Crystal record: Au2Na5Ag (P-4m2)

Au2Na5Ag was built from AuAg3 (I4/mmm) by replacing 83.3% of the Ag by Na in an ordered pattern.

Method
Our DFT code relaxed the cell in PBEsol, with our DFT code's soft PAW datasets, plane waves to 420 eV, Gaussian smearing of 0.1 eV. A copy was also relaxed with r2SCAN (our DFT code).

Computing times, on virtual CPUs of a shared AMD EPYC server
Method | k-points | One run
PBEsol (our DFT code) | 12×12×9 | 1.9 min on 1 CPU
r2SCAN (our DFT code) | 12×12×9 | 1.8 min on 1 CPU
One run is the wall time to compute the 8-atom cell from scratch, at fixed geometry with those k-points, plus any analysis of its bands, orbitals and charges, which differs between methods.

The cell's proportions changed by 51% as it relaxed. The density of states is a broadened average over interpolated bands, and can be 20% or more from the value at the Fermi level itself. The k-mesh alone changes the proportions of a cell here by 1.7%, so axial ratios and single lattice constants are uncertain by about that much.

Structure
The crystal is tetragonal, P-4m2 (No. 115), with a = 4.856 Å, c = 7.314 Å. Its sites are Na 2g (0, 1/2, 0.273), 1a (0, 0, 0), 1c (1/2, 1/2, 1/2), 1b (1/2, 1/2, 0); Ag 1d (0, 0, 1/2); Au 2g (1/2, 0, 0.269).

Properties
Property | PBEsol | r2SCAN
Formation energy (eV/atom) | −0.106 | −0.167
Volume per atom (Å³) | 21.56 | 21.82
Bulk modulus (GPa) | 29 | 29
Density of states within 0.4 eV of E_F (states/eV per atom) | 0.28 | 0.27
Shear modulus (GPa) | 10 | 9
Debye temperature from elasticity (K) | 156 | 148

It has no band gap in PBEsol. BEEF-vdW in the program VASP has no result, as it relaxes the crystal to another structure. The machine-learned potential PET-MAD-S 1.6 has no result, as it relaxes the crystal to another structure.

Stability
At 0 K, PBEsol finds no imaginary vibration at the zone centre.